Relaxed structures: Zr2FePt9

In Zr2FePt9, one Zr atom in 4 was replaced by Hf or W. All runs used one cell of 24 atoms, in which the atoms and the lattice relaxed.

Zr2FePt9 (P4/mmm), spin-polarized, not the ground state, relaxed in PBEsol:
{"group": "P4/mmm", "cell": {"a": 3.962, "c": 11.815}, "sites": [["Fe", "1a", 0, 0, 0], ["Pt", "1c", 0.5, 0.5, 0], ["Pt", "2e", 0, 0.5, 0.5], ["Pt", "2h", 0.5, 0.5, 0.3305], ["Pt", "4i", 0, 0.5, 0.1599], ["Zr", "2g", 0, 0, 0.3275]]}

Zr2FePt9 (P4/mmm), spin-polarized, not the ground state, relaxed in r2SCAN:
{"group": "P4/mmm", "cell": {"a": 3.987, "c": 11.894}, "sites": [["Fe", "1a", 0, 0, 0], ["Pt", "1c", 0.5, 0.5, 0], ["Pt", "2e", 0, 0.5, 0.5], ["Pt", "2h", 0.5, 0.5, 0.3306], ["Pt", "4i", 0, 0.5, 0.1601], ["Zr", "2g", 0, 0, 0.3275]]}

Hf substituting for Zr in Zr2FePt9 (P4/mmm), 1 in 4, spin-polarized, not the ground state, relaxed in PBEsol:
{"group": "I4mm", "cell": {"a": 5.6, "c": 23.62}, "sites": [["Fe", "2a", 0, 0, 0.5002], ["Fe", "2a", 0, 0, 0.9999], ["Hf", "2a", 0, 0, 0.1638], ["Pt", "4b", 0, 0.5, 0.0001], ["Pt", "4b", 0, 0.5, 0.1652], ["Pt", "4b", 0, 0.5, 0.3346], ["Pt", "8c", 0.2497, 0.2497, 0.0802], ["Pt", "8c", 0.2497, 0.2497, 0.2498], ["Pt", "8c", 0.25, 0.25, 0.42], ["Zr", "2a", 0, 0, 0.3363], ["Zr", "2a", 0, 0, 0.6637], ["Zr", "2a", 0, 0, 0.8361]]}

Hf substituting for Zr in Zr2FePt9 (P4/mmm), 1 in 4, spin-polarized, not the ground state, relaxed in r2SCAN:
{"group": "I4mm", "cell": {"a": 5.634, "c": 23.782}, "sites": [["Fe", "2a", 0, 0, 0.5002], ["Fe", "2a", 0, 0, 0.9999], ["Hf", "2a", 0, 0, 0.1638], ["Pt", "4b", 0, 0.5, 0.0001], ["Pt", "4b", 0, 0.5, 0.1653], ["Pt", "4b", 0, 0.5, 0.3345], ["Pt", "8c", 0.2496, 0.2496, 0.0803], ["Pt", "8c", 0.2496, 0.2496, 0.2497], ["Pt", "8c", 0.25, 0.25, 0.42], ["Zr", "2a", 0, 0, 0.3363], ["Zr", "2a", 0, 0, 0.6637], ["Zr", "2a", 0, 0, 0.8361]]}

W substituting for Zr in Zr2FePt9 (P4/mmm), 1 in 4, spin-polarized, not the ground state, relaxed in PBEsol:
{"group": "I4mm", "cell": {"a": 5.584, "c": 23.569}, "sites": [["Fe", "2a", 0, 0, 0.5011], ["Fe", "2a", 0, 0, 0.9988], ["Pt", "4b", 0, 0.5, 0.0008], ["Pt", "4b", 0, 0.5, 0.1652], ["Pt", "4b", 0, 0.5, 0.3336], ["Pt", "8c", 0.2455, 0.2455, 0.0822], ["Pt", "8c", 0.247, 0.247, 0.2482], ["Pt", "8c", 0.2498, 0.2498, 0.4198], ["W", "2a", 0, 0, 0.1629], ["Zr", "2a", 0, 0, 0.3367], ["Zr", "2a", 0, 0, 0.6638], ["Zr", "2a", 0, 0, 0.8366]]}

W substituting for Zr in Zr2FePt9 (P4/mmm), 1 in 4, spin-polarized, not the ground state, relaxed in r2SCAN:
{"group": "I4mm", "cell": {"a": 5.616, "c": 23.75}, "sites": [["Fe", "2a", 0, 0, 0.5008], ["Fe", "2a", 0, 0, 0.9988], ["Pt", "4b", 0, 0.5, 0.0009], ["Pt", "4b", 0, 0.5, 0.1654], ["Pt", "4b", 0, 0.5, 0.3334], ["Pt", "8c", 0.2454, 0.2454, 0.0826], ["Pt", "8c", 0.2467, 0.2467, 0.248], ["Pt", "8c", 0.2498, 0.2498, 0.4196], ["W", "2a", 0, 0, 0.1628], ["Zr", "2a", 0, 0, 0.3367], ["Zr", "2a", 0, 0, 0.664], ["Zr", "2a", 0, 0, 0.8365]]}
